Relaxed structures: Cd5Zn2S7

The amount of As in Cd5Zn2S7 was varied, by putting it in place of one S atom (site 2 of 7) in cells of 42 and 14 atoms. In each cell the atoms and the lattice relaxed.

Cd5Zn2S7 (R3m), relaxed in SCAN (VASP):
{"group": "R3m", "cell": {"a": 4.037, "c": 69.97}, "sites": [["Cd", "3a", 0, 0, 0.2829], ["Cd", "3a", 0, 0, 0.4321], ["Cd", "3a", 0, 0, 0.7156], ["Cd", "3a", 0, 0, 0.8575], ["Cd", "3a", 0, 0, 0.9993], ["S", "3a", 0, 0, 0.0354], ["S", "3a", 0, 0, 0.1775], ["S", "3a", 0, 0, 0.319], ["S", "3a", 0, 0, 0.4683], ["S", "3a", 0, 0, 0.6029], ["S", "3a", 0, 0, 0.7517], ["S", "3a", 0, 0, 0.8937], ["Zn", "3a", 0, 0, 0.1445], ["Zn", "3a", 0, 0, 0.5698]]}

Cd5Zn2S7 (R3m), relaxed in vdW-DF2 (SIESTA):
{"group": "R3m", "cell": {"a": 4.16, "c": 71.943}, "sites": [["Cd", "3a", 0, 0, 0.0007], ["Cd", "3a", 0, 0, 0.1426], ["Cd", "3a", 0, 0, 0.2845], ["Cd", "3a", 0, 0, 0.5682], ["Cd", "3a", 0, 0, 0.7169], ["S", "3a", 0, 0, 0.1063], ["S", "3a", 0, 0, 0.2483], ["S", "3a", 0, 0, 0.3968], ["S", "3a", 0, 0, 0.532], ["S", "3a", 0, 0, 0.6808], ["S", "3a", 0, 0, 0.8225], ["S", "3a", 0, 0, 0.9646], ["Zn", "3a", 0, 0, 0.4301], ["Zn", "3a", 0, 0, 0.8557]]}

As substituting for S (site 2 of 7) in Cd5Zn2S7 (R3m), 4.76% As, spin-polarized, relaxed in PBEsol (VASP):
42
Lattice="6.0176 -3.4742 -0.0006 -6.0175 -3.4741 0.0003 2.0075 -1.159 -23.3692" pbc="T T T"
Cd -0.015 -4.623 -23.288
Cd 4.03 -4.624 -23.289
Cd 2.007 -1.178 -23.288
S 0.014 -6.942 -22.341
S -2.017 -3.468 -22.341
S 2.007 -3.49 -22.341
Cd 0 -6.946 -19.835
Cd -2.009 -3.473 -19.834
Cd 2.004 -3.476 -19.835
S 2.005 -5.79 -18.895
S -0.001 -2.315 -18.901
S 4.01 -2.316 -18.901
Zn 2.007 -5.791 -16.585
Zn 0 -2.315 -16.589
Zn 4.01 -2.317 -16.589
S 0 -4.632 -15.93
S 4.013 -4.632 -15.922
S 2.006 -1.159 -15.922
Cd 0.003 -4.634 -13.414
Cd 4.016 -4.634 -13.403
Cd 2.009 -1.161 -13.402
S 0.004 -6.946 -12.467
S -1.999 -3.478 -12.467
S 2.006 -3.478 -12.467
Zn 0.005 -6.942 -10.155
Zn -1.992 -3.482 -10.155
Zn 2.003 -3.482 -10.155
S 2.022 -5.8 -9.493
S 0.004 -2.305 -9.493
S 4.004 -2.326 -9.493
Cd 2.008 -5.792 -6.972
Cd -0.002 -2.31 -6.972
Cd 4.006 -2.318 -6.973
S 4.011 -4.631 -5.961
S 2.005 -1.158 -5.961
As -0.001 -4.631 -5.865
Cd 4.011 -4.632 -3.426
Cd 2.005 -1.158 -3.426
Cd -0.001 -4.631 -3.314
S -2.034 -3.458 -2.426
S 2.032 -3.458 -2.426
S 6.017 -3.505 -2.427

As substituting for S (site 2 of 7) in Cd5Zn2S7 (R3m), 14.3% As, relaxed in PBEsol (VASP):
14
Lattice="-1.9936 3.4531 0 1.9936 3.4531 0 -1.9936 -1.151 -23.8048" pbc="T T T"
Cd 0 2.302 -23.656
S -1.994 3.453 -22.68
Cd -1.994 3.453 -20.182
S -1.994 1.151 -19.217
Zn -1.994 1.151 -16.912
S 0 2.302 -16.23
Cd 0 2.302 -13.72
S -1.994 3.453 -12.753
Zn -1.994 3.453 -10.447
S 0 4.604 -9.764
Cd 0 4.604 -7.257
As 0 2.302 -5.965
Cd 0 2.302 -3.354
S -1.994 3.453 -2.351

As substituting for S (site 2 of 7) in Cd5Zn2S7 (R3m), 14.3% As, relaxed in SCAN (VASP):
14
Lattice="-2.004 3.4711 0 2.004 3.4711 0 -2.004 -1.157 -23.8834" pbc="T T T"
Cd 0 2.314 -23.751
S -2.004 3.471 -22.769
Cd -2.004 3.471 -20.252
S -2.004 1.157 -19.279
Zn -2.004 1.157 -16.967
S 0 2.314 -16.276
Cd 0 2.314 -13.748
S -2.004 3.471 -12.774
Zn -2.004 3.471 -10.462
S 0 4.628 -9.784
Cd 0 4.628 -7.262
As 0 2.314 -6.005
Cd 0 2.314 -3.387
S -2.004 3.471 -2.381

As substituting for S (site 2 of 7) in Cd5Zn2S7 (R3m), 14.3% As, relaxed in vdW-DF2 (SIESTA):
14
Lattice="-2.0703 3.586 0 2.0703 3.586 0 -2.0703 -1.1953 -24.6118" pbc="T T T"
Cd 0 2.391 -24.436
S -2.07 3.586 -23.445
Cd -2.07 3.586 -20.855
S -2.07 1.195 -19.877
Zn -2.07 1.195 -17.495
S 0 2.391 -16.786
Cd 0 2.391 -14.186
S -2.07 3.586 -13.206
Zn -2.07 3.586 -10.824
S 0 4.781 -10.11
Cd 0 4.781 -7.505
As 0 2.391 -6.164
Cd 0 2.391 -3.435
S -2.07 3.586 -2.416
